Relaxed structures: Ba2TiSnO6

Biaxial strain was applied to Ba2TiSnO6 in the (100) plane. Positive strain is tensile. The atoms and the rest of the lattice relaxed, so that the only stress is the imposed one.

Ba2TiSnO6 (P4/mmm), -0.8% biaxial strain in the (100) plane, relaxed in PBE:
{"group": "Pmmm", "cell": {"a": 4.073, "b": 4.129, "c": 8.105}, "sites": [["Ba", "2t", 0.5, 0.5, 0.258], ["O", "1b", 0.5, 0, 0], ["O", "1d", 0.5, 0, 0.5], ["O", "1e", 0, 0.5, 0], ["O", "1g", 0, 0.5, 0.5], ["O", "2q", 0, 0, 0.2597], ["Sn", "1a", 0, 0, 0], ["Ti", "1c", 0, 0, 0.5]]}

Ba2TiSnO6 (P4/mmm), -1.6% biaxial strain in the (100) plane, relaxed in PBE:
{"group": "Pmmm", "cell": {"a": 4.04, "b": 4.153, "c": 8.04}, "sites": [["Ba", "2t", 0.5, 0.5, 0.2578], ["O", "1b", 0.5, 0, 0], ["O", "1d", 0.5, 0, 0.5], ["O", "1e", 0, 0.5, 0], ["O", "1g", 0, 0.5, 0.5], ["O", "2q", 0, 0, 0.2594], ["Sn", "1a", 0, 0, 0], ["Ti", "1c", 0, 0, 0.5]]}

Ba2TiSnO6 (P4/mmm), -2.4% biaxial strain in the (100) plane, relaxed in PBE:
{"group": "Pmmm", "cell": {"a": 4.008, "b": 4.179, "c": 7.975}, "sites": [["Ba", "2t", 0.5, 0.5, 0.2575], ["O", "1b", 0.5, 0, 0], ["O", "1d", 0.5, 0, 0.5], ["O", "1e", 0, 0.5, 0], ["O", "1g", 0, 0.5, 0.5], ["O", "2q", 0, 0, 0.2592], ["Sn", "1a", 0, 0, 0], ["Ti", "1c", 0, 0, 0.5]]}

Ba2TiSnO6 (P4/mmm), -2.4% biaxial strain in the (100) plane, other dimensions held, relaxed in PBE:
{"group": "Pmmm", "cell": {"a": 4.008, "b": 4.106, "c": 7.975}, "sites": [["Ba", "2t", 0.5, 0.5, 0.2574], ["O", "1b", 0.5, 0, 0], ["O", "1d", 0.5, 0, 0.5], ["O", "1e", 0, 0.5, 0], ["O", "1g", 0, 0.5, 0.5], ["O", "2q", 0, 0, 0.2592], ["Sn", "1a", 0, 0, 0], ["Ti", "1c", 0, 0, 0.5]]}
